Relaxed structures: RbCdInI4Br2

Biaxial strain was applied to RbCdInI4Br2 in the (001) plane. Positive strain is tensile. Indices refer to the conventional cell of the ordered crystal (C2). The atoms and the rest of the lattice relaxed, so that the only stress is the imposed one.

RbCdInI4Br2 (C2), relaxed in HSE06 (VASP):
{"group": "C2", "cell": {"a": 7.321, "b": 13.181, "c": 8.097, "beta": 94.27}, "sites": [["Br", "4c", 0.1765, 0.1797, 0.3152], ["Cd", "2b", 0, 0.33, 0.5], ["I", "4c", 0.1189, 0.5006, 0.2869], ["I", "4c", 0.1593, 0.8103, 0.2833], ["In", "2b", 0, 0.6621, 0.5], ["Rb", "2a", 0, 0.0268, 0]]}

RbCdInI4Br2 (C2), relaxed in vdW-DF2 (VASP) (doubtful: it relaxed to a cell whose proportions differ from the given one's by over 8%):
{"group": "C2", "cell": {"a": 7.621, "b": 13.612, "c": 7.765, "beta": 93.23}, "sites": [["Br", "4c", 0.1797, 0.1826, 0.2973], ["Cd", "2b", 0, 0.3296, 0.5], ["I", "4c", 0.1215, 0.4994, 0.2692], ["I", "4c", 0.1666, 0.8091, 0.2596], ["In", "2b", 0, 0.6637, 0.5], ["Rb", "2a", 0, 0.0246, 0]]}

RbCdInI4Br2 (C2), -1.5% biaxial strain in the (001) plane, relaxed in HSE06 (VASP):
{"group": "C2", "cell": {"a": 7.213, "b": 12.98, "c": 8.254, "beta": 94.44}, "sites": [["Br", "4c", 0.1716, 0.1768, 0.319], ["Cd", "2b", 0, 0.3302, 0.5], ["I", "4c", 0.1222, 0.5001, 0.289], ["I", "4c", 0.1548, 0.8128, 0.2861], ["In", "2b", 0, 0.6618, 0.5], ["Rb", "2a", 0, 0.0285, 0]]}

RbCdInI4Br2 (C2), -1.5% biaxial strain in the (001) plane, relaxed in PBEsol (GPAW):
{"group": "C2", "cell": {"a": 7.07, "b": 12.814, "c": 8.14, "beta": 95.08}, "sites": [["Br", "4c", 0.1636, 0.1762, 0.318], ["Cd", "2b", 0, 0.3315, 0.5], ["I", "4c", 0.1226, 0.499, 0.2856], ["I", "4c", 0.1508, 0.8145, 0.2827], ["In", "2b", 0, 0.6615, 0.5], ["Rb", "2a", 0, 0.0277, 0]]}

RbCdInI4Br2 (C2), -1.5% biaxial strain in the (001) plane, relaxed in r2SCAN (VASP):
{"group": "C2", "cell": {"a": 7.174, "b": 12.942, "c": 8.198, "beta": 94.64}, "sites": [["Br", "4c", 0.1676, 0.1757, 0.3189], ["Cd", "2b", 0, 0.3308, 0.5], ["I", "4c", 0.1237, 0.4995, 0.2858], ["I", "4c", 0.1519, 0.8142, 0.2822], ["In", "2b", 0, 0.6619, 0.5], ["Rb", "2a", 0, 0.0286, 0]]}

RbCdInI4Br2 (C2), -1.5% biaxial strain in the (001) plane, relaxed in vdW-DF2 (VASP):
{"group": "C2", "cell": {"a": 7.494, "b": 13.435, "c": 7.944, "beta": 93.59}, "sites": [["Br", "4c", 0.1739, 0.1796, 0.3031], ["Cd", "2b", 0, 0.3305, 0.5], ["I", "4c", 0.1228, 0.4991, 0.2711], ["I", "4c", 0.1611, 0.8114, 0.2639], ["In", "2b", 0, 0.6631, 0.5], ["Rb", "2a", 0, 0.0261, 0]]}

RbCdInI4Br2 (C2), -0.75% biaxial strain in the (001) plane, relaxed in HSE06 (VASP):
{"group": "C2", "cell": {"a": 7.268, "b": 13.079, "c": 8.172, "beta": 94.33}, "sites": [["Br", "4c", 0.1742, 0.1783, 0.3171], ["Cd", "2b", 0, 0.3301, 0.5], ["I", "4c", 0.1205, 0.5003, 0.2879], ["I", "4c", 0.1571, 0.8115, 0.2846], ["In", "2b", 0, 0.662, 0.5], ["Rb", "2a", 0, 0.0276, 0]]}

RbCdInI4Br2 (C2), -0.75% biaxial strain in the (001) plane, relaxed in PBEsol (GPAW):
{"group": "C2", "cell": {"a": 7.124, "b": 12.912, "c": 8.05, "beta": 94.89}, "sites": [["Br", "4c", 0.1665, 0.1779, 0.316], ["Cd", "2b", 0, 0.3314, 0.5], ["I", "4c", 0.1207, 0.4992, 0.2841], ["I", "4c", 0.1537, 0.813, 0.2806], ["In", "2b", 0, 0.6617, 0.5], ["Rb", "2a", 0, 0.027, 0]]}

RbCdInI4Br2 (C2), -0.75% biaxial strain in the (001) plane, relaxed in r2SCAN (VASP):
{"group": "C2", "cell": {"a": 7.229, "b": 13.04, "c": 8.112, "beta": 94.42}, "sites": [["Br", "4c", 0.1705, 0.1771, 0.317], ["Cd", "2b", 0, 0.3306, 0.5], ["I", "4c", 0.1225, 0.4997, 0.2848], ["I", "4c", 0.1546, 0.8128, 0.2805], ["In", "2b", 0, 0.6621, 0.5], ["Rb", "2a", 0, 0.028, 0]]}

RbCdInI4Br2 (C2), -0.75% biaxial strain in the (001) plane, relaxed in vdW-DF2 (VASP) (doubtful: it relaxed to a cell whose proportions differ from the given one's by over 8%):
{"group": "C2", "cell": {"a": 7.552, "b": 13.537, "c": 7.855, "beta": 93.48}, "sites": [["Br", "4c", 0.1765, 0.1813, 0.3001], ["Cd", "2b", 0, 0.3302, 0.5], ["I", "4c", 0.122, 0.4993, 0.2702], ["I", "4c", 0.1637, 0.8101, 0.2618], ["In", "2b", 0, 0.6633, 0.5], ["Rb", "2a", 0, 0.0252, 0]]}

RbCdInI4Br2 (C2), +0.75% biaxial strain in the (001) plane, relaxed in HSE06 (VASP):
{"group": "C2", "cell": {"a": 7.378, "b": 13.277, "c": 8.021, "beta": 94.2}, "sites": [["Br", "4c", 0.179, 0.1809, 0.3132], ["Cd", "2b", 0, 0.3298, 0.5], ["I", "4c", 0.1173, 0.5009, 0.2857], ["I", "4c", 0.1616, 0.8091, 0.282], ["In", "2b", 0, 0.6622, 0.5], ["Rb", "2a", 0, 0.0261, 0]]}

RbCdInI4Br2 (C2), +0.75% biaxial strain in the (001) plane, relaxed in PBEsol (GPAW):
{"group": "C2", "cell": {"a": 7.231, "b": 13.107, "c": 7.869, "beta": 94.71}, "sites": [["Br", "4c", 0.1718, 0.1811, 0.3114], ["Cd", "2b", 0, 0.3312, 0.5], ["I", "4c", 0.1162, 0.4996, 0.2809], ["I", "4c", 0.1588, 0.81, 0.2764], ["In", "2b", 0, 0.6622, 0.5], ["Rb", "2a", 0, 0.0252, 0]]}

RbCdInI4Br2 (C2), +0.75% biaxial strain in the (001) plane, relaxed in r2SCAN (VASP):
{"group": "C2", "cell": {"a": 7.338, "b": 13.237, "c": 7.94, "beta": 94.21}, "sites": [["Br", "4c", 0.1755, 0.1801, 0.3126], ["Cd", "2b", 0, 0.3302, 0.5], ["I", "4c", 0.1193, 0.5001, 0.2822], ["I", "4c", 0.1594, 0.8103, 0.2768], ["In", "2b", 0, 0.6625, 0.5], ["Rb", "2a", 0, 0.0263, 0]]}

RbCdInI4Br2 (C2), +0.75% biaxial strain in the (001) plane, relaxed in vdW-DF2 (VASP) (doubtful: it relaxed to a cell whose proportions differ from the given one's by over 8%):
{"group": "C2", "cell": {"a": 7.666, "b": 13.742, "c": 7.685, "beta": 93.4}, "sites": [["Br", "4c", 0.1818, 0.1842, 0.2938], ["Cd", "2b", 0, 0.3295, 0.5], ["I", "4c", 0.1214, 0.4998, 0.269], ["I", "4c", 0.1686, 0.8078, 0.258], ["In", "2b", 0, 0.6635, 0.5], ["Rb", "2a", 0, 0.0234, 0]]}

RbCdInI4Br2 (C2), +1.5% biaxial strain in the (001) plane, relaxed in HSE06 (VASP):
{"group": "C2", "cell": {"a": 7.433, "b": 13.375, "c": 7.945, "beta": 94.2}, "sites": [["Br", "4c", 0.1814, 0.1822, 0.3111], ["Cd", "2b", 0, 0.3297, 0.5], ["I", "4c", 0.1158, 0.5011, 0.2847], ["I", "4c", 0.1637, 0.808, 0.2806], ["In", "2b", 0, 0.6623, 0.5], ["Rb", "2a", 0, 0.0254, 0]]}

RbCdInI4Br2 (C2), +1.5% biaxial strain in the (001) plane, relaxed in PBEsol (GPAW):
{"group": "C2", "cell": {"a": 7.285, "b": 13.204, "c": 7.781, "beta": 94.64}, "sites": [["Br", "4c", 0.1743, 0.1827, 0.309], ["Cd", "2b", 0, 0.331, 0.5], ["I", "4c", 0.1141, 0.4998, 0.2793], ["I", "4c", 0.1612, 0.8086, 0.2742], ["In", "2b", 0, 0.6624, 0.5], ["Rb", "2a", 0, 0.0244, 0]]}

RbCdInI4Br2 (C2), +1.5% biaxial strain in the (001) plane, relaxed in r2SCAN (VASP):
{"group": "C2", "cell": {"a": 7.393, "b": 13.336, "c": 7.857, "beta": 94.13}, "sites": [["Br", "4c", 0.1781, 0.1816, 0.3101], ["Cd", "2b", 0, 0.33, 0.5], ["I", "4c", 0.1181, 0.5004, 0.2811], ["I", "4c", 0.1618, 0.809, 0.275], ["In", "2b", 0, 0.6627, 0.5], ["Rb", "2a", 0, 0.0254, 0]]}

RbCdInI4Br2 (C2), +1.5% biaxial strain in the (001) plane, relaxed in vdW-DF2 (VASP) (doubtful: it relaxed to a cell whose proportions differ from the given one's by over 8%):
{"group": "C2", "cell": {"a": 7.724, "b": 13.844, "c": 7.612, "beta": 93.43}, "sites": [["Br", "4c", 0.184, 0.1854, 0.291], ["Cd", "2b", 0, 0.3292, 0.5], ["I", "4c", 0.1215, 0.5001, 0.2687], ["I", "4c", 0.1707, 0.8068, 0.2565], ["In", "2b", 0, 0.6635, 0.5], ["Rb", "2a", 0, 0.0227, 0]]}

RbCdInI4Br2 (C2), +1.5% biaxial strain in the (001) plane, other dimensions held, relaxed in HSE06 (VASP):
{"group": "C2", "cell": {"a": 7.433, "b": 13.375, "c": 8.101, "beta": 94.26}, "sites": [["Br", "4c", 0.1804, 0.1813, 0.3145], ["Cd", "2b", 0, 0.3296, 0.5], ["I", "4c", 0.1162, 0.5012, 0.2883], ["I", "4c", 0.1626, 0.8085, 0.2855], ["In", "2b", 0, 0.662, 0.5], ["Rb", "2a", 0, 0.0264, 0]]}

RbCdInI4Br2 (C2), +1.5% biaxial strain in the (001) plane, other dimensions held, relaxed in PBEsol (GPAW):
{"group": "C2", "cell": {"a": 7.285, "b": 13.204, "c": 7.959, "beta": 94.83}, "sites": [["Br", "4c", 0.173, 0.1815, 0.3129], ["Cd", "2b", 0, 0.3307, 0.5], ["I", "4c", 0.1153, 0.4998, 0.2841], ["I", "4c", 0.1596, 0.8096, 0.2802], ["In", "2b", 0, 0.662, 0.5], ["Rb", "2a", 0, 0.0255, 0]]}

RbCdInI4Br2 (C2), +1.5% biaxial strain in the (001) plane, other dimensions held, relaxed in r2SCAN (VASP):
{"group": "C2", "cell": {"a": 7.393, "b": 13.336, "c": 8.026, "beta": 94.39}, "sites": [["Br", "4c", 0.1765, 0.1805, 0.3141], ["Cd", "2b", 0, 0.3299, 0.5], ["I", "4c", 0.1182, 0.5004, 0.2851], ["I", "4c", 0.16, 0.8098, 0.2805], ["In", "2b", 0, 0.6623, 0.5], ["Rb", "2a", 0, 0.0264, 0]]}

RbCdInI4Br2 (C2), +1.5% biaxial strain in the (001) plane, other dimensions held, relaxed in vdW-DF2 (VASP) (doubtful: it relaxed to a cell whose proportions differ from the given one's by over 8%):
{"group": "C2", "cell": {"a": 7.723, "b": 13.844, "c": 7.762, "beta": 93.58}, "sites": [["Br", "4c", 0.182, 0.184, 0.296], ["Cd", "2b", 0, 0.3293, 0.5], ["I", "4c", 0.12, 0.5001, 0.2707], ["I", "4c", 0.1684, 0.8077, 0.2615], ["In", "2b", 0, 0.6631, 0.5], ["Rb", "2a", 0, 0.0237, 0]]}
